Relaxed structures: MnS2

In MnS2, a fraction x of the Mn atoms was replaced by Ta. Every composition used one cell of 12 atoms with 4 of these sites, and the atoms and the lattice relaxed.

TaMn3S8 (R-3m), spin-polarized, relaxed in rVV10:
{"group": "R-3m", "cell": {"a": 6.71, "c": 17.609}, "sites": [["Mn", "9e", 0, 0.5, 0], ["S", "6c", 0, 0, 0.2578], ["S", "18h", 0.0132, 0.5066, 0.2528], ["Ta", "3a", 0, 0, 0]]}

TaMnS4 (P2/m), spin-polarized, relaxed in r2SCAN+rVV10:
{"group": "P2/m", "cell": {"a": 5.933, "b": 3.448, "c": 6.173, "beta": 108.05}, "sites": [["Mn", "1e", 0.5, 0.5, 0], ["S", "2m", 0.2559, 0, 0.7633], ["S", "2n", 0.2524, 0.5, 0.2424], ["Ta", "1a", 0, 0, 0]]}

TaMnS4 (P2/m), spin-polarized, relaxed in rVV10:
{"group": "P2/m", "cell": {"a": 5.772, "b": 3.389, "c": 6.236, "beta": 107.02}, "sites": [["Mn", "1e", 0.5, 0.5, 0], ["S", "2m", 0.2738, 0, 0.7629], ["S", "2n", 0.2564, 0.5, 0.2495], ["Ta", "1a", 0, 0, 0]]}

Ta3MnS8 (R-3m), spin-polarized, relaxed in rVV10:
{"group": "R-3m", "cell": {"a": 6.781, "c": 18.028}, "sites": [["Mn", "3a", 0, 0, 0], ["S", "6c", 0, 0, 0.2479], ["S", "18h", 0.0125, 0.5062, 0.7485], ["Ta", "9e", 0, 0.5, 0]]}

TaS2 (R-3m), relaxed in r2SCAN+rVV10:
{"group": "R-3m", "cell": {"a": 3.365, "c": 18.223}, "sites": [["S", "6c", 0, 0, 0.2499], ["Ta", "3a", 0, 0, 0]]}
